Relaxed structures: Li2AuSb

In Li2AuSb, every Li atom was replaced by Cu or In. Each began in the structure of Li2AuSb, and the atoms and the lattice relaxed within its symmetry.

Cu2AuSb (F-43m), unstable to distortion according to a learned potential, relaxed in PBEsol (VASP):
{"group": "F-43m", "cell": {"a": 6.391}, "sites": [["Au", "4c", 0.25, 0.25, 0.25], ["Cu", "4b", 0, 0, 0.5], ["Cu", "4d", 0.25, 0.25, 0.75], ["Sb", "4a", 0, 0, 0]]}

Cu2AuSb (F-43m), unstable to distortion according to a learned potential, relaxed in LDA (SIESTA):
{"group": "F-43m", "cell": {"a": 6.353}, "sites": [["Au", "4c", 0.25, 0.25, 0.25], ["Cu", "4b", 0, 0, 0.5], ["Cu", "4d", 0.25, 0.25, 0.75], ["Sb", "4a", 0, 0, 0]]}

In2AuSb (F-43m), unstable to distortion according to a learned potential, relaxed in PBEsol (VASP):
{"group": "F-43m", "cell": {"a": 7.213}, "sites": [["Au", "4c", 0.25, 0.25, 0.25], ["In", "4b", 0, 0, 0.5], ["In", "4d", 0.25, 0.25, 0.75], ["Sb", "4a", 0, 0, 0]]}

In2AuSb (F-43m), unstable to distortion according to a learned potential, relaxed in LDA (SIESTA):
{"group": "F-43m", "cell": {"a": 7.155}, "sites": [["Au", "4c", 0.25, 0.25, 0.25], ["In", "4b", 0, 0, 0.5], ["In", "4d", 0.25, 0.25, 0.75], ["Sb", "4a", 0, 0, 0]]}

In2AuSb (F-43m), held on the lattice of Li2AuSb, relaxed in r2SCAN (VASP):
{"group": "F-43m", "cell": {"a": 6.544}, "sites": [["Au", "4c", 0.25, 0.25, 0.25], ["In", "4b", 0, 0, 0.5], ["In", "4d", 0.25, 0.25, 0.75], ["Sb", "4a", 0, 0, 0]]}

In2AuSb (F-43m), held on the lattice of Li2AuSb, relaxed in PBEsol (VASP):
{"group": "F-43m", "cell": {"a": 6.507}, "sites": [["Au", "4c", 0.25, 0.25, 0.25], ["In", "4b", 0, 0, 0.5], ["In", "4d", 0.25, 0.25, 0.75], ["Sb", "4a", 0, 0, 0]]}

In2AuSb (F-43m), held on the lattice of Li2AuSb, relaxed in LDA (SIESTA):
{"group": "F-43m", "cell": {"a": 6.467}, "sites": [["Au", "4c", 0.25, 0.25, 0.25], ["In", "4b", 0, 0, 0.5], ["In", "4d", 0.25, 0.25, 0.75], ["Sb", "4a", 0, 0, 0]]}
